Relaxed structures: C2H6N4Se2

Biaxial strain was applied to C2H6N4Se2 in the (001) plane. Positive strain is tensile. The atoms and the rest of the lattice relaxed, so that the only stress is the imposed one.

C2H6N4Se2 (P21/c), relaxed in r2SCAN+D3(BJ):
{"group": "P2_1/c", "cell": {"a": 6.239, "b": 4.731, "c": 11.891, "beta": 115.93}, "sites": [["C", "4e", 0.1066, 0.5799, 0.0058], ["H", "4e", 0.2949, 0.1008, 0.6767], ["H", "4e", 0.3541, 0.0498, 0.3282], ["H", "4e", 0.4949, 0.6897, 0.5747], ["N", "4e", 0.2982, 0.5377, 0.1109], ["N", "4e", 0.4934, 0.1884, 0.3517], ["Se", "4e", 0.1045, 0.677, 0.3836]]}

C2H6N4Se2 (P21/c), relaxed in HSE06+D3(BJ):
{"group": "P2_1/c", "cell": {"a": 6.265, "b": 4.666, "c": 11.986, "beta": 116.92}, "sites": [["C", "4e", 0.1076, 0.5802, 0.0065], ["H", "4e", 0.2961, 0.1016, 0.6774], ["H", "4e", 0.354, 0.0454, 0.3302], ["H", "4e", 0.4935, 0.6859, 0.5768], ["N", "4e", 0.299, 0.5378, 0.1117], ["N", "4e", 0.4916, 0.1868, 0.3508], ["Se", "4e", 0.1042, 0.6775, 0.3843]]}

C2H6N4Se2 (P21/c), +0.5% biaxial strain in the (001) plane, relaxed in r2SCAN+D3(BJ):
{"group": "P2_1/c", "cell": {"a": 6.281, "b": 4.739, "c": 11.887, "beta": 116.22}, "sites": [["C", "4e", 0.1061, 0.5794, 0.0057], ["H", "4e", 0.2954, 0.1011, 0.677], ["H", "4e", 0.356, 0.0483, 0.3285], ["H", "4e", 0.4926, 0.6922, 0.5739], ["N", "4e", 0.2978, 0.5367, 0.1108], ["N", "4e", 0.4945, 0.1867, 0.3521], ["Se", "4e", 0.1027, 0.6776, 0.3832]]}

C2H6N4Se2 (P21/c), +0.5% biaxial strain in the (001) plane, relaxed in HSE06+D3(BJ):
{"group": "P2_1/c", "cell": {"a": 6.288, "b": 4.695, "c": 11.913, "beta": 116.96}, "sites": [["C", "4e", 0.1072, 0.5795, 0.0064], ["H", "4e", 0.2969, 0.1048, 0.6775], ["H", "4e", 0.3553, 0.0409, 0.3303], ["H", "4e", 0.493, 0.6917, 0.576], ["N", "4e", 0.2989, 0.5351, 0.1116], ["N", "4e", 0.492, 0.182, 0.3509], ["Se", "4e", 0.1028, 0.6771, 0.384]]}

C2H6N4Se2 (P21/c), +1% biaxial strain in the (001) plane, relaxed in r2SCAN+D3(BJ):
{"group": "P2_1/c", "cell": {"a": 6.312, "b": 4.763, "c": 11.854, "beta": 116.41}, "sites": [["C", "4e", 0.1058, 0.5786, 0.0056], ["H", "4e", 0.2962, 0.1029, 0.6773], ["H", "4e", 0.3574, 0.0448, 0.3289], ["H", "4e", 0.4913, 0.6964, 0.5735], ["N", "4e", 0.2978, 0.5347, 0.1109], ["N", "4e", 0.4949, 0.183, 0.3521], ["Se", "4e", 0.1017, 0.6786, 0.3829]]}

C2H6N4Se2 (P21/c), +1% biaxial strain in the (001) plane, relaxed in rVV10:
{"group": "P2_1/c", "cell": {"a": 6.421, "b": 4.735, "c": 11.882, "beta": 117.12}, "sites": [["C", "4e", 0.1054, 0.5771, 0.0057], ["H", "4e", 0.303, 0.1106, 0.6796], ["H", "4e", 0.3567, 0.0351, 0.331], ["H", "4e", 0.4915, 0.6973, 0.5731], ["N", "4e", 0.2997, 0.5292, 0.1114], ["N", "4e", 0.4919, 0.1776, 0.3519], ["Se", "4e", 0.0999, 0.6739, 0.3809]]}

C2H6N4Se2 (P21/c), +1% biaxial strain in the (001) plane, relaxed in HSE06+D3(BJ):
{"group": "P2_1/c", "cell": {"a": 6.32, "b": 4.718, "c": 11.889, "beta": 117.16}, "sites": [["C", "4e", 0.1069, 0.5786, 0.0063], ["H", "4e", 0.2975, 0.106, 0.6778], ["H", "4e", 0.3566, 0.038, 0.3306], ["H", "4e", 0.4915, 0.6957, 0.5754], ["N", "4e", 0.2988, 0.5334, 0.1117], ["N", "4e", 0.4925, 0.1788, 0.3511], ["Se", "4e", 0.1019, 0.6787, 0.3837]]}

C2H6N4Se2 (P21/c), +1.5% biaxial strain in the (001) plane, relaxed in r2SCAN+D3(BJ):
{"group": "P2_1/c", "cell": {"a": 6.344, "b": 4.786, "c": 11.812, "beta": 116.58}, "sites": [["C", "4e", 0.1054, 0.5778, 0.0056], ["H", "4e", 0.2969, 0.1051, 0.6775], ["H", "4e", 0.3588, 0.0409, 0.3291], ["H", "4e", 0.4902, 0.701, 0.5729], ["N", "4e", 0.2976, 0.5324, 0.1109], ["N", "4e", 0.4953, 0.1791, 0.3522], ["Se", "4e", 0.1006, 0.6792, 0.3827]]}

C2H6N4Se2 (P21/c), +1.5% biaxial strain in the (001) plane, relaxed in rVV10:
{"group": "P2_1/c", "cell": {"a": 6.453, "b": 4.758, "c": 11.839, "beta": 117.3}, "sites": [["C", "4e", 0.1051, 0.5763, 0.0057], ["H", "4e", 0.3037, 0.1131, 0.6798], ["H", "4e", 0.3583, 0.0312, 0.3314], ["H", "4e", 0.4902, 0.7019, 0.5726], ["N", "4e", 0.2996, 0.5269, 0.1114], ["N", "4e", 0.4923, 0.1735, 0.352], ["Se", "4e", 0.0987, 0.6743, 0.3807]]}

C2H6N4Se2 (P21/c), +1.5% biaxial strain in the (001) plane, relaxed in HSE06+D3(BJ):
{"group": "P2_1/c", "cell": {"a": 6.351, "b": 4.742, "c": 11.856, "beta": 117.35}, "sites": [["C", "4e", 0.1066, 0.5778, 0.0063], ["H", "4e", 0.2981, 0.108, 0.6781], ["H", "4e", 0.3581, 0.0345, 0.3308], ["H", "4e", 0.4903, 0.7001, 0.575], ["N", "4e", 0.2987, 0.5312, 0.1117], ["N", "4e", 0.493, 0.1751, 0.3511], ["Se", "4e", 0.1009, 0.6795, 0.3834]]}

C2H6N4Se2 (P21/c), +1.5% biaxial strain in the (001) plane, other dimensions held, relaxed in r2SCAN+D3(BJ):
{"group": "P2_1/c", "cell": {"a": 6.344, "b": 4.786, "c": 11.97, "beta": 116.45}, "sites": [["C", "4e", 0.1052, 0.5785, 0.0056], ["H", "4e", 0.2934, 0.0988, 0.6763], ["H", "4e", 0.3606, 0.0478, 0.3291], ["H", "4e", 0.4888, 0.696, 0.5733], ["N", "4e", 0.296, 0.5368, 0.1104], ["N", "4e", 0.4977, 0.1851, 0.3528], ["Se", "4e", 0.1012, 0.6824, 0.3833]]}

C2H6N4Se2 (P21/c), +1.5% biaxial strain in the (001) plane, other dimensions held, relaxed in rVV10:
{"group": "P2_1/c", "cell": {"a": 6.453, "b": 4.758, "c": 12.007, "beta": 117.14}, "sites": [["C", "4e", 0.1049, 0.5769, 0.0057], ["H", "4e", 0.2998, 0.1064, 0.6784], ["H", "4e", 0.3599, 0.0385, 0.3312], ["H", "4e", 0.4889, 0.6969, 0.5731], ["N", "4e", 0.2979, 0.5313, 0.1109], ["N", "4e", 0.4948, 0.1797, 0.3525], ["Se", "4e", 0.0996, 0.678, 0.3814]]}

C2H6N4Se2 (P21/c), +1.5% biaxial strain in the (001) plane, other dimensions held, relaxed in HSE06+D3(BJ):
{"group": "P2_1/c", "cell": {"a": 6.351, "b": 4.742, "c": 12.008, "beta": 117.16}, "sites": [["C", "4e", 0.1065, 0.5784, 0.0063], ["H", "4e", 0.2939, 0.1023, 0.6766], ["H", "4e", 0.3601, 0.0405, 0.3307], ["H", "4e", 0.4892, 0.6955, 0.5757], ["N", "4e", 0.2968, 0.5352, 0.1112], ["N", "4e", 0.4955, 0.1803, 0.3515], ["Se", "4e", 0.102, 0.6824, 0.3843]]}
